Relaxed structures: Cd3HgZnSe5

The Zn and Hg atoms of Cd3HgZnSe5 were arranged in different patterns on the sites that they share. All patterns used one cell of 20 atoms with 4 of these sites, and the atoms and the lattice relaxed.

Cd3HgZnSe5 (P1), Cm order with 33% unlike pairs, relaxed in r2SCAN:
20
Lattice="-1.6461 4.2618 5.828 1.6464 4.2611 -5.8273 -11.1264 -2.131 -0.0042" pbc="T T T"
Cd -9.415 2.131 -5.804
Se -5.714 4.261 -3.404
Cd -8.141 4.261 -2.312
Se -1.676 4.261 -1.965
Cd -4.211 4.261 -1.209
Se -8.53 2.13 -0.781
Cd -11.061 2.132 0.024
Se -4.703 2.13 0.292
Se -4.703 6.392 0.292
Zn -7.007 2.131 1.149
Zn -7.007 6.392 1.149
Se -11.525 0.001 1.513
Se -11.525 4.262 1.514
Hg -2.953 2.131 2.301
Hg -2.953 6.392 2.301
Se -7.36 4.261 2.423
Cd -9.788 4.261 3.516
Se -3.322 4.261 3.862
Cd -5.857 4.262 4.619
Se -10.177 2.13 5.047

Cd3HgZnSe5 (P1), Cm order with 33% unlike pairs, relaxed in PBEsol:
20
Lattice="-1.634 4.2311 5.7829 1.6346 4.2297 -5.7817 -11.033 -2.1161 -0.0006" pbc="T T T"
Cd -9.332 2.115 -5.755
Se -5.666 4.229 -3.374
Cd -8.074 4.23 -2.294
Se -1.661 4.23 -1.95
Cd -4.176 4.229 -1.195
Se -8.46 2.115 -0.778
Cd -10.967 2.115 0.027
Se -4.657 2.114 0.292
Se -4.657 6.344 0.293
Zn -6.948 2.115 1.144
Zn -6.948 6.345 1.145
Se -11.432 0 1.501
Se -11.431 4.23 1.502
Hg -2.928 2.116 2.292
Hg -2.928 6.346 2.292
Se -7.3 4.23 2.409
Cd -9.709 4.231 3.488
Se -3.296 4.23 3.832
Cd -5.81 4.23 4.587
Se -10.094 2.115 5.004

Cd3HgZnSe5 (Cc), relaxed in PBEsol:
{"group": "Cc", "cell": {"a": 7.337, "b": 21.24, "c": 7.338, "beta": 109.37}, "sites": [["Cd", "4a", 0.449, 0.2513, 0.5027], ["Cd", "4a", 0.45, 0.4511, 0.5024], ["Cd", "4a", 0.4508, 0.0524, 0.5025], ["Hg", "4a", 0.4512, 0.1542, 0.0014], ["Se", "4a", 0.3039, 0.1515, 0.618], ["Se", "4a", 0.3282, 0.2581, 0.1232], ["Se", "4a", 0.3286, 0.0502, 0.1247], ["Se", "4a", 0.3306, 0.4446, 0.1221], ["Se", "4a", 0.3347, 0.3512, 0.648], ["Zn", "4a", 0.4494, 0.351, 0.0026]]}

Cd3HgZnSe5 (Cm), Cm order with 67% unlike pairs, relaxed in r2SCAN:
{"group": "Cm", "cell": {"a": 7.401, "b": 21.376, "c": 7.407, "beta": 109.43}, "sites": [["Cd", "2a", 0.2031, 0, 0.9945], ["Cd", "2a", 0.2058, 0.5, 0.4999], ["Cd", "4b", 0.2051, 0.3041, 0.5], ["Cd", "4b", 0.2053, 0.2025, 0.9957], ["Hg", "4b", 0.2028, 0.1012, 0.501], ["Se", "2a", 0.32, 0.5, 0.8811], ["Se", "2a", 0.329, 0, 0.3719], ["Se", "4b", 0.3214, 0.4017, 0.3501], ["Se", "4b", 0.3245, 0.3084, 0.879], ["Se", "4b", 0.3289, 0.2029, 0.374], ["Se", "4b", 0.3497, 0.101, 0.883], ["Zn", "4b", 0.2052, 0.4033, 0.9958]]}

Cd3HgZnSe5 (Cm), Cm order with 67% unlike pairs, relaxed in PBEsol:
{"group": "Cm", "cell": {"a": 7.344, "b": 21.215, "c": 7.35, "beta": 109.48}, "sites": [["Cd", "2a", 0.2031, 0, 0.9944], ["Cd", "2a", 0.2059, 0.5, 0.4999], ["Cd", "4b", 0.205, 0.2024, 0.9956], ["Cd", "4b", 0.2053, 0.304, 0.5], ["Hg", "4b", 0.2034, 0.1013, 0.5009], ["Se", "2a", 0.3202, 0.5, 0.881], ["Se", "2a", 0.329, 0, 0.372], ["Se", "4b", 0.3219, 0.4017, 0.3509], ["Se", "4b", 0.3243, 0.3081, 0.8789], ["Se", "4b", 0.329, 0.2029, 0.3739], ["Se", "4b", 0.3488, 0.101, 0.8827], ["Zn", "4b", 0.205, 0.4032, 0.9958]]}
